Relaxed structures: NiCu5

Films of NiCu5 with (100) faces were cut to different thicknesses. Each has the bulk's composition, and bare surfaces. Indices refer to the conventional cell of the ordered crystal (C2/m). On the cubic axes of the simpler crystal in which Ni and Cu aren't told apart, (100) is of the type {111}. The in-plane lattice was held at the bulk's, and all atoms relaxed.

NiCu5 (C2/m), relaxed in r2SCAN (VASP):
{"group": "C2/m", "cell": {"a": 4.355, "b": 7.554, "c": 4.35, "beta": 109.21}, "sites": [["Cu", "2a", 0, 0, 0], ["Cu", "4g", 0, 0.3348, 0], ["Cu", "4h", 0, 0.1669, 0.5], ["Ni", "2d", 0, 0.5, 0.5]]}

NiCu5 (C2/m), relaxed in optB88-vdW (CP2K):
{"group": "C2/m", "cell": {"a": 4.438, "b": 7.702, "c": 4.434, "beta": 109.12}, "sites": [["Cu", "2a", 0, 0, 0], ["Cu", "4g", 0, 0.3354, 0], ["Cu", "4h", 0, 0.1671, 0.5], ["Ni", "2d", 0, 0.5, 0.5]]}

The (100) surface of NiCu5 (C2/m), 4.1 Å film, relaxed in r2SCAN (VASP):
12
Lattice="7.5544 0 0 0 4.3498 0 0 0 15.049" pbc="T T F"
Cu 2.489 1.458 6.469
Cu 5.065 1.458 6.469
Cu 1.237 3.634 6.52
Cu 3.777 3.624 6.462
Cu 6.317 3.634 6.52
Ni 0 1.462 6.656
Ni 3.777 0.739 8.394
Cu 2.54 2.917 8.529
Cu 5.014 2.917 8.529
Cu 1.288 0.743 8.58
Cu 6.266 0.743 8.58
Cu 0 2.927 8.587

The (100) surface of NiCu5 (C2/m), 4.1 Å film, relaxed in PBEsol (GPAW):
12
Lattice="7.5453 0 0 0 4.3453 0 0 0 15.049" pbc="T T F"
Cu 2.486 1.457 6.471
Cu 5.059 1.457 6.471
Cu 1.235 3.63 6.512
Cu 3.773 3.622 6.464
Cu 6.31 3.63 6.512
Ni 0 1.46 6.651
Ni 3.773 0.739 8.398
Cu 2.537 2.914 8.537
Cu 5.008 2.914 8.537
Cu 1.287 0.741 8.578
Cu 6.259 0.741 8.578
Cu 0 2.922 8.585

The (100) surface of NiCu5 (C2/m), 4.1 Å film, relaxed in optB88-vdW (CP2K):
12
Lattice="7.7022 0 0 0 4.4338 0 0 0 15.049" pbc="T T F"
Cu 2.53 1.486 6.435
Cu 5.173 1.486 6.435
Cu 3.851 3.697 6.432
Cu 1.257 3.702 6.485
Cu 6.445 3.702 6.485
Ni 0 1.484 6.654
Ni 3.851 0.759 8.395
Cu 1.321 0.757 8.614
Cu 6.381 0.757 8.614
Cu 0 2.981 8.617
Cu 2.594 2.975 8.564
Cu 5.108 2.975 8.564

The (100) surface of NiCu5 (C2/m), 6.1 Å film, relaxed in r2SCAN (VASP):
18
Lattice="7.5544 0 0 0 4.3498 0 0 0 17.0981" pbc="T T F"
Cu 2.506 1.471 6.516
Cu 5.048 1.471 6.516
Cu 1.242 3.648 6.485
Cu 6.312 3.648 6.485
Cu 3.777 3.658 6.517
Ni 0 1.483 6.567
Cu 1.258 0.742 8.549
Ni 3.777 0.742 8.549
Cu 6.297 0.742 8.549
Cu 0 2.917 8.549
Cu 2.521 2.917 8.549
Cu 5.033 2.917 8.549
Ni 0 0.001 10.531
Cu 2.506 0.014 10.582
Cu 5.048 0.014 10.582
Cu 1.242 2.186 10.614
Cu 3.777 2.177 10.581
Cu 6.312 2.186 10.614

The (100) surface of NiCu5 (C2/m), 6.1 Å film, relaxed in PBEsol (GPAW):
18
Lattice="7.5453 0 0 0 4.3453 0 0 0 17.0981" pbc="T T F"
Cu 2.503 1.463 6.514
Cu 5.042 1.463 6.514
Cu 1.24 3.638 6.482
Cu 3.773 3.648 6.515
Cu 6.305 3.638 6.482
Ni 0 1.475 6.568
Cu 1.257 0.742 8.549
Ni 3.773 0.742 8.549
Cu 6.288 0.742 8.549
Cu 0 2.914 8.549
Cu 2.519 2.914 8.549
Cu 5.026 2.914 8.549
Ni 0 0.008 10.53
Cu 2.503 0.02 10.584
Cu 5.042 0.02 10.584
Cu 1.24 2.19 10.616
Cu 3.773 2.181 10.583
Cu 6.305 2.19 10.616

The (100) surface of NiCu5 (C2/m), 6.1 Å film, relaxed in optB88-vdW (CP2K):
18
Lattice="7.7022 0 0 0 4.4338 0 0 0 17.0981" pbc="T T F"
Cu 1.256 3.713 6.42
Cu 6.447 3.713 6.42
Ni 0 1.508 6.545
Cu 2.555 1.494 6.484
Cu 5.147 1.494 6.484
Cu 3.851 3.726 6.483
Cu 1.284 0.757 8.549
Ni 3.851 0.757 8.549
Cu 6.418 0.757 8.549
Cu 0 2.974 8.549
Cu 2.57 2.974 8.549
Cu 5.132 2.974 8.549
Ni 0 0.006 10.553
Cu 2.555 0.02 10.614
Cu 5.147 0.02 10.614
Cu 3.851 2.221 10.615
Cu 1.256 2.234 10.678
Cu 6.447 2.234 10.678

The (100) surface of NiCu5 (C2/m), 8.2 Å film, relaxed in r2SCAN (VASP):
24
Lattice="7.5544 0 0 0 4.3498 0 0 0 19.1471" pbc="T T F"
Cu 2.503 1.45 6.504
Cu 5.051 1.45 6.504
Cu 1.237 3.634 6.492
Cu 3.777 3.636 6.494
Cu 6.317 3.634 6.492
Ni 0 1.467 6.583
Ni 3.777 0.746 8.519
Cu 2.524 2.915 8.532
Cu 5.03 2.915 8.532
Cu 1.258 0.739 8.564
Cu 6.296 0.739 8.564
Cu 0 2.927 8.566
Ni 0 0.022 10.628
Cu 2.519 0.03 10.583
Cu 5.036 0.03 10.583
Cu 1.253 2.204 10.615
Cu 3.777 2.192 10.581
Cu 6.301 2.204 10.615
Cu 1.274 3.668 12.643
Ni 3.777 3.652 12.564
Cu 6.28 3.668 12.643
Cu 0 1.482 12.653
Cu 2.54 1.485 12.655
Cu 5.015 1.485 12.655

The (100) surface of NiCu5 (C2/m), 8.2 Å film, relaxed in PBEsol (GPAW):
24
Lattice="7.5453 0 0 0 4.3453 0 0 0 19.1471" pbc="T T F"
Cu 2.5 1.454 6.506
Cu 5.045 1.454 6.506
Cu 1.236 3.633 6.487
Cu 3.773 3.638 6.497
Cu 6.309 3.633 6.487
Ni 0 1.467 6.582
Ni 3.773 0.747 8.524
Cu 2.522 2.913 8.537
Cu 5.023 2.913 8.537
Cu 1.257 0.737 8.562
Cu 6.288 0.737 8.562
Cu 0 2.923 8.562
Ni 0 0.021 10.623
Cu 2.515 0.031 10.585
Cu 5.03 0.031 10.585
Cu 1.251 2.201 10.61
Cu 3.773 2.19 10.585
Cu 6.295 2.201 10.61
Ni 3.773 3.646 12.565
Cu 1.273 3.659 12.641
Cu 6.273 3.659 12.641
Cu 0 1.475 12.65
Cu 2.537 1.48 12.66
Cu 5.008 1.48 12.66

The (100) surface of NiCu5 (C2/m), 8.2 Å film, relaxed in optB88-vdW (CP2K):
24
Lattice="7.7022 0 0 0 4.4338 0 0 0 19.1471" pbc="T T F"
Cu 1.258 3.702 6.401
Cu 6.444 3.702 6.401
Ni 0 1.489 6.546
Cu 2.548 1.479 6.455
Cu 5.154 1.479 6.455
Cu 3.851 3.711 6.452
Cu 1.286 0.745 8.539
Cu 6.417 0.745 8.539
Ni 3.851 0.764 8.513
Cu 0 2.984 8.534
Cu 2.577 2.973 8.52
Cu 5.126 2.973 8.52
Ni 0 0.02 10.634
Cu 2.565 0.038 10.609
Cu 5.137 0.038 10.609
Cu 1.274 2.244 10.628
Cu 3.851 2.233 10.613
Cu 6.428 2.244 10.628
Ni 3.851 3.728 12.601
Cu 0 1.506 12.695
Cu 2.593 1.516 12.746
Cu 5.109 1.516 12.746
Cu 1.303 3.738 12.693
Cu 6.399 3.738 12.693
